Crystal record: WTiSiGe3 (C2)

The starting structure is that of TiGe2 (Fddd), with 1/4 of the Ge replaced by Si and 1/2 of the Ti replaced by W in one ordered arrangement.

Method
r2SCAN: meta-GGA DFT (our DFT code), gave the structure
PBEsol: plane-wave DFT (our DFT code), relaxed for itself

Computing times, on virtual CPUs of a shared AMD EPYC server
Method | k-points | One run
r2SCAN (our DFT code) | 11×11×9 | 3.6 min on 1 CPU
PBEsol (our DFT code) | 11×11×9 | 2.1 min on 1 CPU
MS0 (VASP) | 11×11×9 | not given
SCAN (VASP) | 11×11×9 | not given
HSE06 (our DFT code) | 9×9×7 | 4.9 min on 6 CPUs
HSE12+SOC (our DFT code) | 9×9×7 | 7.9 min on 16 CPUs
PBEsol+DMFT (w2dynamics) | 8×8×8 | not given
One run is the wall time to compute the 6-atom cell from scratch, at fixed geometry with those k-points, plus any analysis of its bands, orbitals and charges, which differs between methods. DMFT's k-points and times are for primitive cells, which can have fewer atoms, and one run covers its bands and all the iterations of its loop.

The plasma energy is the unscreened one, from the bands' slopes on the Fermi surface, which was sampled on a fine grid of its own, and not on the k-mesh. It is not the plasmon's energy, which is shifted by transitions between bands. Among metals that have been measured, Drude fits to optical data mostly come within 10% of such values for simple and noble metals. They are up to about 40% lower for transition metals and their compounds, and lower still for strongly correlated ones. The mean over directions is a root mean square. Spin-orbit coupling can matter with W: in tests on metals with 5d elements, it lowered the plasma energy by 5% typically and 17% at most. The resistivity is only the part that phonons cause in a perfect, ordered crystal, by the Boltzmann equation with harmonic phonons and no thermal expansion. In tests, half of 74 compounds measured 1.1 to 2 times r2SCAN's value, or 1.2 to 2.1 times PBEsol's, in part from their defects. A quarter measured more, carbides often several times as much, and a few about a third less than was computed. Spin-orbit coupling is left out, and can matter with W: in tests with Ta, W, Re, Ir and Pt, leaving it out put the resistivity 4 to 36% low. The mean over directions is the inverse of the mean conductivity, and is near a polycrystal's value.

Structure
{"space_group": "C2 (No. 5)", "abc_angstrom": [4.831, 8.684, 4.938], "angles": [90, 119.23, 90], "sites": [["Si", "2a", 0, 0.1507, 0], ["Ti", "2a", 0, 0.5015, 0], ["Ge", "2b", 0, 0.9109, 0.5], ["Ge", "2a", 0, 0.8471, 0], ["Ge", "2b", 0, 0.5934, 0.5], ["W", "2b", 0, 0.2464, 0.5]]}

Properties
Method | Formation energy (eV/atom) | Volume per atom (Å³) | Resistivity from phonons at 300 K (mean over directions), in μΩ cm | Drude plasma energy (mean over directions), in eV
r2SCAN | −0.149 | 15.07 | 54.6 | 2.99
PBEsol | −0.292 | 14.79 | 45.9 | 3.59

It has no band gap in r2SCAN, and the states at the Fermi level are mainly Ti d and W d. It has none in HSE06 or HSE12+SOC either. Dynamical mean-field theory (PBEsol+DMFT in w2dynamics; U = 3.7 eV and J = 0.57 eV on Ti d) describes the paramagnet at 600 K. Such results depend on U and J. The paramagnet is a Fermi liquid. It has a mass enhancement of 1.1 and no large unscreened d moment.

Stability
At 0 K, r2SCAN finds no imaginary vibration in a supercell of 288 atoms.